Monoclinic Zr2VTe4 from first principles

The starting structure is a calculated one from the Alexandria database (agm003463383).

How was it computed?
We optimised the atoms and lattice with plane-wave r2SCAN in VASP, keeping the symmetry. For comparison we relaxed it with PBEsol (VASP) and the machine-learned potential PET-OMat-S.

Computing times, on virtual CPUs of a shared Intel Xeon server
Method | k-points | One run
r2SCAN (VASP) | 10×6×10 | not given
r2SCAN (GPAW) | 10×6×10 | 21 min on 8 CPUs
PBEsol (VASP) | 10×6×10 | not given
HSE06 (VASP) | 6×4×6 | not given
PET-OMat-S | n/a | under 1 s on 1 CPU
PBEsol+DMFT (w2dynamics) | 8×6×8 | not given
One run is the wall time to compute the 7-atom cell from scratch, at fixed geometry with those k-points, plus any analysis of its bands, orbitals and charges, which differs between methods. DMFT's k-points and times are for primitive cells, which can have fewer atoms, and one run covers its bands and all the iterations of its loop.

r2SCAN tends to overstate a metal's moments. The density of states is a broadened average over interpolated bands, and can be 20% or more from the value at the Fermi level itself. The spins were started parallel, and another order may lie lower.

What does the calculation predict?
Property | r2SCAN | PBEsol | PET-OMat-S
Formation energy (eV/atom) | −0.949 | −0.759 | −0.743
Spin moment per atom (μB) | 0.28 | 0.31 | n/a
Volume per atom (Å³) | 26.68 | 24.74 | 26.10
Bulk modulus (GPa) | n/a | n/a | 56
Density of states at E_F (states/eV per atom) | 0.45 | 0.49 | n/a

It has no band gap in r2SCAN, and the states at the Fermi level are mainly Zr d. Dynamical mean-field theory (PBEsol+DMFT in w2dynamics; U = 4.9 eV and J = 0.64 eV on V d; a static U of 2 eV on Te p) describes the paramagnet at 600 K. Such results depend on U and J, and some true Mott insulators stay metals. The paramagnet is a bad metal, in which d electrons of V scatter too strongly to form quasiparticles, so it has no mass enhancement. It has unscreened d moments of up to 2.8 μB.

What is known of its stability?
At 0 K, PET-OMat-S finds no imaginary vibration in a supercell of 28 atoms.

Where are the atoms?
The crystal is monoclinic (C2/m). Its primitive cell in fractional coordinates:
a, b, c = 3.979, 7.042, 7.755 Å; α, β, γ = 116.24°, 104.87°, 90°
V 0 0 0
Zr 0.2515 0.2836 0.503
Zr 0.7485 0.7164 0.497
Te 0.1074 0.4454 0.2147
Te 0.8926 0.5546 0.7853
Te 0.3755 0.0412 0.751
Te 0.6245 0.9588 0.249